Relaxed structures: Li2AgAl

In Li2AgAl, every Ag atom was replaced by Rh or Pd. Each began in the structure of Li2AgAl, and the atoms and the lattice relaxed within its symmetry.

Li2AgAl (F-43m), relaxed in PBEsol (GPAW):
{"group": "F-43m", "cell": {"a": 6.244}, "sites": [["Ag", "4d", 0.25, 0.25, 0.75], ["Al", "4a", 0, 0, 0], ["Li", "4b", 0, 0, 0.5], ["Li", "4c", 0.25, 0.25, 0.25]]}

Li2AgAl (F-43m), relaxed in LDA (VASP):
{"group": "F-43m", "cell": {"a": 6.151}, "sites": [["Ag", "4d", 0.25, 0.25, 0.75], ["Al", "4a", 0, 0, 0], ["Li", "4b", 0, 0, 0.5], ["Li", "4c", 0.25, 0.25, 0.25]]}

Li2AgAl (F-43m), relaxed in LAK (VASP):
{"group": "F-43m", "cell": {"a": 6.347}, "sites": [["Ag", "4d", 0.25, 0.25, 0.75], ["Al", "4a", 0, 0, 0], ["Li", "4b", 0, 0, 0.5], ["Li", "4c", 0.25, 0.25, 0.25]]}

Li2RhAl (F-43m), relaxed in PBEsol (GPAW):
{"group": "F-43m", "cell": {"a": 5.966}, "sites": [["Al", "4a", 0, 0, 0], ["Li", "4b", 0, 0, 0.5], ["Li", "4c", 0.25, 0.25, 0.25], ["Rh", "4d", 0.25, 0.25, 0.75]]}

Li2RhAl (F-43m), relaxed in LAK (VASP):
{"group": "F-43m", "cell": {"a": 5.997}, "sites": [["Al", "4a", 0, 0, 0], ["Li", "4b", 0, 0, 0.5], ["Li", "4c", 0.25, 0.25, 0.25], ["Rh", "4d", 0.25, 0.25, 0.75]]}

Li2PdAl (F-43m), relaxed in PBEsol (GPAW):
{"group": "F-43m", "cell": {"a": 6.059}, "sites": [["Al", "4a", 0, 0, 0], ["Li", "4b", 0, 0, 0.5], ["Li", "4c", 0.25, 0.25, 0.25], ["Pd", "4d", 0.25, 0.25, 0.75]]}

Li2PdAl (F-43m), relaxed in LAK (VASP):
{"group": "F-43m", "cell": {"a": 6.125}, "sites": [["Al", "4a", 0, 0, 0], ["Li", "4b", 0, 0, 0.5], ["Li", "4c", 0.25, 0.25, 0.25], ["Pd", "4d", 0.25, 0.25, 0.75]]}

Li2PdAl (F-43m), held on the lattice of Li2AgAl, relaxed in PBEsol (GPAW):
{"group": "F-43m", "cell": {"a": 6.244}, "sites": [["Al", "4a", 0, 0, 0], ["Li", "4b", 0, 0, 0.5], ["Li", "4c", 0.25, 0.25, 0.25], ["Pd", "4d", 0.25, 0.25, 0.75]]}

Li2PdAl (F-43m), held on the lattice of Li2AgAl, relaxed in LAK (VASP):
{"group": "F-43m", "cell": {"a": 6.346}, "sites": [["Al", "4a", 0, 0, 0], ["Li", "4b", 0, 0, 0.5], ["Li", "4c", 0.25, 0.25, 0.25], ["Pd", "4d", 0.25, 0.25, 0.75]]}
